Relaxed structures: Sr2Ca6Ir

Films of Sr2Ca6Ir with (111) faces were cut to different thicknesses. Each has the bulk's composition, and bare surfaces. Indices refer to the conventional cell of the ordered crystal (Fm-3m). The in-plane lattice was held at the bulk's, and all atoms relaxed.

Sr2Ca6Ir (Fm-3m), relaxed in PBEsol:
{"group": "Fm-3m", "cell": {"a": 11.234}, "sites": [["Ca", "24e", 0, 0, 0.2435], ["Ir", "4a", 0, 0, 0], ["Sr", "8c", 0.25, 0.25, 0.25]]}

The (111) surface of Sr2Ca6Ir (Fm-3m), 6.5 Å film, relaxed in r2SCAN:
9
Lattice="8.0902 0 0 -4.0451 7.0063 0 0 0 16.243" pbc="T T F"
Sr 0 0 6.47
Ca -1.97 3.533 6.592
Ca 1.97 3.533 6.592
Ca 0 6.946 6.592
Ir 0 4.671 8.121
Ca 0 2.396 9.651
Ca -1.97 5.808 9.651
Ca 1.97 5.808 9.651
Sr 4.045 2.335 9.773

The (111) surface of Sr2Ca6Ir (Fm-3m), 6.5 Å film, relaxed in PBEsol:
9
Lattice="7.9435 0 0 -3.9718 6.8793 0 0 0 16.243" pbc="T T F"
Sr 0 0 6.524
Ca -1.946 3.463 6.601
Ca 1.946 3.463 6.601
Ca 0 6.833 6.601
Ir 0 4.586 8.121
Ca 0 2.339 9.642
Ca -1.946 5.71 9.642
Ca 1.946 5.71 9.642
Sr 3.972 2.293 9.719

The (111) surface of Sr2Ca6Ir (Fm-3m), 13.0 Å film, relaxed in r2SCAN:
18
Lattice="8.0902 0 0 -4.0451 7.0063 0 0 0 22.7289" pbc="T T F"
Sr 0 0 6.448
Ca -1.958 3.54 6.54
Ca 1.958 3.54 6.54
Ca 0 6.932 6.54
Ir 0 4.671 8.071
Ca 0 2.399 9.673
Ca -1.968 5.807 9.673
Ca 1.968 5.807 9.673
Sr 4.045 2.335 9.753
Sr 0 4.671 12.976
Ca 2.077 1.199 13.055
Ca 6.013 1.199 13.055
Ca 4.045 4.607 13.055
Ir 4.045 2.335 14.658
Ca 4.045 0.075 16.189
Ca 2.087 3.466 16.189
Ca 6.003 3.466 16.189
Sr 0 0 16.281

The (111) surface of Sr2Ca6Ir (Fm-3m), 13.0 Å film, relaxed in PBEsol:
18
Lattice="7.9435 0 0 -3.9718 6.8793 0 0 0 22.7289" pbc="T T F"
Sr 0 0 6.558
Ca -1.938 3.467 6.609
Ca 1.938 3.467 6.609
Ca 0 6.825 6.609
Ir 0 4.586 8.121
Ca 0 2.344 9.711
Ca -1.942 5.707 9.711
Ca 1.942 5.707 9.711
Sr 3.972 2.293 9.776
Ca 2.03 1.172 13.018
Ca 5.914 1.172 13.018
Ca 3.972 4.535 13.018
Sr 0 4.586 12.953
Ir 3.972 2.293 14.608
Ca 3.972 0.055 16.12
Ca 2.033 3.412 16.12
Ca 5.91 3.412 16.12
Sr 0 0 16.171

The (111) surface of Sr2Ca6Ir (Fm-3m), 19.5 Å film, relaxed in r2SCAN:
27
Lattice="8.0902 0 0 -4.0451 7.0063 0 0 0 29.2149" pbc="T T F"
Sr 0 0 6.408
Ca -1.957 3.541 6.482
Ca 1.957 3.541 6.482
Ca 0 6.93 6.482
Ir 0 4.671 8.016
Ca 0 2.401 9.624
Ca -1.966 5.806 9.624
Ca 1.966 5.806 9.624
Sr 4.045 2.335 9.674
Sr 0 4.671 12.936
Ca 2.083 1.203 13.016
Ca 6.007 1.203 13.016
Ca 4.045 4.601 13.016
Ir 4.045 2.335 14.607
Ca 4.045 0.07 16.199
Ca 2.083 3.468 16.199
Ca 6.007 3.468 16.199
Sr 0 0 16.279
Sr 4.045 2.335 19.541
Ca 0 2.27 19.591
Ca -2.079 5.871 19.591
Ca 2.079 5.871 19.591
Ir 0 0 21.199
Ca 1.957 1.13 22.733
Ca 6.133 1.13 22.733
Ca 4.045 4.747 22.733
Sr 0 4.671 22.807

The (111) surface of Sr2Ca6Ir (Fm-3m), 19.5 Å film, relaxed in PBEsol:
27
Lattice="7.9435 0 0 -3.9718 6.8793 0 0 0 29.2149" pbc="T T F"
Sr 0 0 6.58
Ca -1.937 3.468 6.612
Ca 1.937 3.468 6.612
Ca 0 6.823 6.612
Ir 0 4.586 8.127
Ca 0 2.346 9.725
Ca -1.94 5.706 9.725
Ca 1.94 5.706 9.725
Sr 3.972 2.293 9.762
Ca 2.033 1.174 13.035
Ca 5.911 1.174 13.035
Ca 3.972 4.532 13.035
Sr 0 4.586 12.967
Ir 3.972 2.293 14.607
Sr 0 0 16.248
Ca 3.972 0.054 16.18
Ca 2.033 3.413 16.18
Ca 5.911 3.413 16.18
Ca 0 2.24 19.49
Sr 3.972 2.293 19.453
Ca -2.032 5.759 19.49
Ca 2.032 5.759 19.49
Ir 0 0 21.088
Ca 1.937 1.118 22.603
Ca 6.006 1.118 22.603
Sr 0 4.586 22.635
Ca 3.972 4.643 22.603
